Relaxed structures: Ca2FeNbO6

In Ca2FeNbO6, every Nb atom was replaced by V, Sb or Ta. Each began in the structure of Ca2FeNbO6, and the atoms and the lattice relaxed within its symmetry.

Ca2FeVO6 (P4/mmm), spin-polarized, unstable to distortion according to a learned potential, relaxed in PBE (VASP):
{"group": "P4/mmm", "cell": {"a": 3.798, "c": 7.563}, "sites": [["Ca", "2g", 0, 0, 0.2357], ["Fe", "1c", 0.5, 0.5, 0], ["O", "2e", 0, 0.5, 0.5], ["O", "2f", 0, 0.5, 0], ["O", "2h", 0.5, 0.5, 0.255], ["V", "1d", 0.5, 0.5, 0.5]]}
